Relaxed structures: Hg2Mg5S4Se3

Biaxial strain was applied to Hg2Mg5S4Se3 in the (11-20) plane. Positive strain is tensile. Indices refer to the conventional cell of the ordered crystal (R3m). The atoms and the rest of the lattice relaxed, so that the only stress is the imposed one.

Hg2Mg5S4Se3 (R3m), +1.5% biaxial strain in the (11-20) plane, relaxed in HSE06 (VASP):
{"group": "Cm", "cell": {"a": 7.29, "b": 4.086, "c": 24.082, "beta": 95.79}, "sites": [["Hg", "2a", 0.2825, 0, 0.8664], ["Hg", "2a", 0.4074, 0.5, 0.7207], ["Mg", "2a", 0.0249, 0.5, 0.5657], ["Mg", "2a", 0.2127, 0.5, 0.139], ["Mg", "2a", 0.3107, 0.5, 0.4195], ["Mg", "2a", 0.4342, 0, 0.2859], ["Mg", "2a", 0.4953, 0.5, 0.0043], ["S", "2a", 0.0323, 0, 0.1076], ["S", "2a", 0.3151, 0, 0.9742], ["S", "2a", 0.4413, 0.5, 0.8277], ["S", "2a", 0.4705, 0, 0.3888], ["Se", "2a", 0.0641, 0.5, 0.6746], ["Se", "2a", 0.2508, 0.5, 0.2476], ["Se", "2a", 0.3416, 0.5, 0.528]]}

Hg2Mg5S4Se3 (R3m), +1.5% biaxial strain in the (11-20) plane, relaxed in PBEsol (VASP):
{"group": "Cm", "cell": {"a": 7.273, "b": 4.072, "c": 23.972, "beta": 95.8}, "sites": [["Hg", "2a", 0.2829, 0, 0.8662], ["Hg", "2a", 0.4082, 0.5, 0.7216], ["Mg", "2a", 0.0243, 0.5, 0.5663], ["Mg", "2a", 0.2127, 0.5, 0.1383], ["Mg", "2a", 0.3106, 0.5, 0.4195], ["Mg", "2a", 0.4345, 0, 0.2858], ["Mg", "2a", 0.4947, 0.5, 0.0034], ["S", "2a", 0.0319, 0, 0.1071], ["S", "2a", 0.3144, 0, 0.9739], ["S", "2a", 0.442, 0.5, 0.828], ["S", "2a", 0.4709, 0, 0.389], ["Se", "2a", 0.0651, 0.5, 0.6756], ["Se", "2a", 0.2507, 0.5, 0.2471], ["Se", "2a", 0.3406, 0.5, 0.5282]]}

Hg2Mg5S4Se3 (R3m), +1.5% biaxial strain in the (11-20) plane, relaxed in r2SCAN (VASP):
{"group": "Cm", "cell": {"a": 7.283, "b": 4.08, "c": 24.11, "beta": 95.78}, "sites": [["Hg", "2a", 0.2826, 0, 0.867], ["Hg", "2a", 0.4077, 0.5, 0.7209], ["Mg", "2a", 0.0245, 0.5, 0.5652], ["Mg", "2a", 0.2129, 0.5, 0.1393], ["Mg", "2a", 0.3104, 0.5, 0.4194], ["Mg", "2a", 0.4342, 0, 0.2859], ["Mg", "2a", 0.4954, 0.5, 0.0047], ["S", "2a", 0.0323, 0, 0.1078], ["S", "2a", 0.3152, 0, 0.975], ["S", "2a", 0.4416, 0.5, 0.8276], ["S", "2a", 0.4704, 0, 0.3886], ["Se", "2a", 0.0642, 0.5, 0.6737], ["Se", "2a", 0.2507, 0.5, 0.2476], ["Se", "2a", 0.3412, 0.5, 0.5275]]}

Hg2Mg5S4Se3 (R3m), +3% biaxial strain in the (11-20) plane, relaxed in HSE06 (VASP):
{"group": "Cm", "cell": {"a": 7.398, "b": 4.033, "c": 24.438, "beta": 95.79}, "sites": [["Hg", "2a", 0.2771, 0, 0.8665], ["Hg", "2a", 0.4075, 0.5, 0.7212], ["Mg", "2a", 0.028, 0.5, 0.5663], ["Mg", "2a", 0.2124, 0.5, 0.1393], ["Mg", "2a", 0.3143, 0.5, 0.4201], ["Mg", "2a", 0.4386, 0, 0.2861], ["Mg", "2a", 0.4905, 0.5, 0.0044], ["S", "2a", 0.0291, 0, 0.1071], ["S", "2a", 0.3073, 0, 0.9735], ["S", "2a", 0.4402, 0.5, 0.8273], ["S", "2a", 0.4765, 0, 0.3884], ["Se", "2a", 0.0688, 0.5, 0.6747], ["Se", "2a", 0.2516, 0.5, 0.2472], ["Se", "2a", 0.3413, 0.5, 0.5279]]}

Hg2Mg5S4Se3 (R3m), +3% biaxial strain in the (11-20) plane, relaxed in PBEsol (VASP):
{"group": "Cm", "cell": {"a": 7.381, "b": 4.015, "c": 24.327, "beta": 95.8}, "sites": [["Hg", "2a", 0.2778, 0, 0.8663], ["Hg", "2a", 0.4086, 0.5, 0.7221], ["Mg", "2a", 0.027, 0.5, 0.567], ["Mg", "2a", 0.2129, 0.5, 0.1386], ["Mg", "2a", 0.3137, 0.5, 0.42], ["Mg", "2a", 0.4385, 0, 0.2861], ["Mg", "2a", 0.4905, 0.5, 0.0036], ["S", "2a", 0.0289, 0, 0.1065], ["S", "2a", 0.3067, 0, 0.973], ["S", "2a", 0.4414, 0.5, 0.8276], ["S", "2a", 0.4766, 0, 0.3886], ["Se", "2a", 0.0701, 0.5, 0.6757], ["Se", "2a", 0.251, 0.5, 0.2468], ["Se", "2a", 0.3395, 0.5, 0.5281]]}

Hg2Mg5S4Se3 (R3m), +3% biaxial strain in the (11-20) plane, relaxed in r2SCAN (VASP):
{"group": "Cm", "cell": {"a": 7.39, "b": 4.027, "c": 24.466, "beta": 95.78}, "sites": [["Hg", "2a", 0.2768, 0, 0.8671], ["Hg", "2a", 0.4077, 0.5, 0.7213], ["Mg", "2a", 0.028, 0.5, 0.5657], ["Mg", "2a", 0.2126, 0.5, 0.1396], ["Mg", "2a", 0.3141, 0.5, 0.4199], ["Mg", "2a", 0.4386, 0, 0.2861], ["Mg", "2a", 0.4907, 0.5, 0.0049], ["S", "2a", 0.0291, 0, 0.1074], ["S", "2a", 0.3073, 0, 0.9743], ["S", "2a", 0.4404, 0.5, 0.8272], ["S", "2a", 0.4764, 0, 0.3882], ["Se", "2a", 0.0691, 0.5, 0.6737], ["Se", "2a", 0.2516, 0.5, 0.2473], ["Se", "2a", 0.3411, 0.5, 0.5274]]}

Hg2Mg5S4Se3 (R3m), +4.5% biaxial strain in the (11-20) plane, relaxed in HSE06 (VASP):
{"group": "Cm", "cell": {"a": 7.506, "b": 3.987, "c": 24.794, "beta": 95.79}, "sites": [["Hg", "2a", 0.273, 0, 0.8665], ["Hg", "2a", 0.4075, 0.5, 0.7215], ["Mg", "2a", 0.0307, 0.5, 0.5668], ["Mg", "2a", 0.2118, 0.5, 0.1394], ["Mg", "2a", 0.317, 0.5, 0.4204], ["Mg", "2a", 0.4416, 0, 0.2863], ["Mg", "2a", 0.4869, 0.5, 0.0044], ["S", "2a", 0.0265, 0, 0.1066], ["S", "2a", 0.3015, 0, 0.9729], ["S", "2a", 0.4399, 0.5, 0.8271], ["S", "2a", 0.4809, 0, 0.3881], ["Se", "2a", 0.0729, 0.5, 0.6749], ["Se", "2a", 0.2519, 0.5, 0.247], ["Se", "2a", 0.3412, 0.5, 0.5279]]}

Hg2Mg5S4Se3 (R3m), +4.5% biaxial strain in the (11-20) plane, relaxed in PBEsol (VASP):
{"group": "Cm", "cell": {"a": 7.488, "b": 3.963, "c": 24.681, "beta": 95.8}, "sites": [["Hg", "2a", 0.2719, 0, 0.8665], ["Hg", "2a", 0.408, 0.5, 0.7227], ["Mg", "2a", 0.0314, 0.5, 0.5675], ["Mg", "2a", 0.212, 0.5, 0.1388], ["Mg", "2a", 0.3178, 0.5, 0.4205], ["Mg", "2a", 0.4428, 0, 0.2862], ["Mg", "2a", 0.4856, 0.5, 0.0037], ["S", "2a", 0.0255, 0, 0.106], ["S", "2a", 0.2991, 0, 0.9723], ["S", "2a", 0.4396, 0.5, 0.8273], ["S", "2a", 0.4829, 0, 0.3882], ["Se", "2a", 0.0741, 0.5, 0.6759], ["Se", "2a", 0.252, 0.5, 0.2465], ["Se", "2a", 0.3407, 0.5, 0.5281]]}

Hg2Mg5S4Se3 (R3m), +4.5% biaxial strain in the (11-20) plane, relaxed in r2SCAN (VASP):
{"group": "Cm", "cell": {"a": 7.498, "b": 3.98, "c": 24.823, "beta": 95.78}, "sites": [["Hg", "2a", 0.2718, 0, 0.8673], ["Hg", "2a", 0.4074, 0.5, 0.7217], ["Mg", "2a", 0.0313, 0.5, 0.566], ["Mg", "2a", 0.212, 0.5, 0.1399], ["Mg", "2a", 0.3172, 0.5, 0.4201], ["Mg", "2a", 0.4421, 0, 0.2863], ["Mg", "2a", 0.4867, 0.5, 0.0051], ["S", "2a", 0.0263, 0, 0.1071], ["S", "2a", 0.301, 0, 0.9738], ["S", "2a", 0.4395, 0.5, 0.8269], ["S", "2a", 0.4814, 0, 0.3878], ["Se", "2a", 0.0731, 0.5, 0.6738], ["Se", "2a", 0.2522, 0.5, 0.2471], ["Se", "2a", 0.3415, 0.5, 0.5272]]}

Hg2Mg5S4Se3 (R3m), +4.5% biaxial strain in the (11-20) plane, other dimensions held, relaxed in HSE06 (VASP):
{"group": "Cm", "cell": {"a": 7.506, "b": 4.147, "c": 24.794, "beta": 95.79}, "sites": [["Hg", "2a", 0.2814, 0, 0.8656], ["Hg", "2a", 0.4077, 0.5, 0.7206], ["Mg", "2a", 0.0265, 0.5, 0.5665], ["Mg", "2a", 0.2116, 0.5, 0.139], ["Mg", "2a", 0.3122, 0.5, 0.4201], ["Mg", "2a", 0.4348, 0, 0.286], ["Mg", "2a", 0.4931, 0.5, 0.0038], ["S", "2a", 0.0308, 0, 0.1069], ["S", "2a", 0.3124, 0, 0.973], ["S", "2a", 0.4416, 0.5, 0.8275], ["S", "2a", 0.472, 0, 0.3886], ["Se", "2a", 0.0667, 0.5, 0.6759], ["Se", "2a", 0.2504, 0.5, 0.2477], ["Se", "2a", 0.3422, 0.5, 0.5287]]}

Hg2Mg5S4Se3 (R3m), +4.5% biaxial strain in the (11-20) plane, other dimensions held, relaxed in PBEsol (VASP):
{"group": "Cm", "cell": {"a": 7.488, "b": 4.137, "c": 24.681, "beta": 95.8}, "sites": [["Hg", "2a", 0.2815, 0, 0.8653], ["Hg", "2a", 0.4086, 0.5, 0.7216], ["Mg", "2a", 0.0262, 0.5, 0.5672], ["Mg", "2a", 0.2118, 0.5, 0.1383], ["Mg", "2a", 0.3117, 0.5, 0.4202], ["Mg", "2a", 0.4349, 0, 0.286], ["Mg", "2a", 0.4929, 0.5, 0.0029], ["S", "2a", 0.0305, 0, 0.1063], ["S", "2a", 0.3117, 0, 0.9725], ["S", "2a", 0.442, 0.5, 0.8277], ["S", "2a", 0.4722, 0, 0.3888], ["Se", "2a", 0.0676, 0.5, 0.677], ["Se", "2a", 0.2501, 0.5, 0.2473], ["Se", "2a", 0.3414, 0.5, 0.529]]}

Hg2Mg5S4Se3 (R3m), +4.5% biaxial strain in the (11-20) plane, other dimensions held, relaxed in r2SCAN (VASP):
{"group": "Cm", "cell": {"a": 7.498, "b": 4.143, "c": 24.823, "beta": 95.78}, "sites": [["Hg", "2a", 0.2809, 0, 0.8662], ["Hg", "2a", 0.4079, 0.5, 0.7207], ["Mg", "2a", 0.0266, 0.5, 0.5658], ["Mg", "2a", 0.2116, 0.5, 0.1394], ["Mg", "2a", 0.3122, 0.5, 0.4199], ["Mg", "2a", 0.435, 0, 0.286], ["Mg", "2a", 0.4929, 0.5, 0.0044], ["S", "2a", 0.0307, 0, 0.1073], ["S", "2a", 0.3121, 0, 0.974], ["S", "2a", 0.4415, 0.5, 0.8274], ["S", "2a", 0.4722, 0, 0.3884], ["Se", "2a", 0.0668, 0.5, 0.6748], ["Se", "2a", 0.2505, 0.5, 0.2478], ["Se", "2a", 0.3423, 0.5, 0.5281]]}
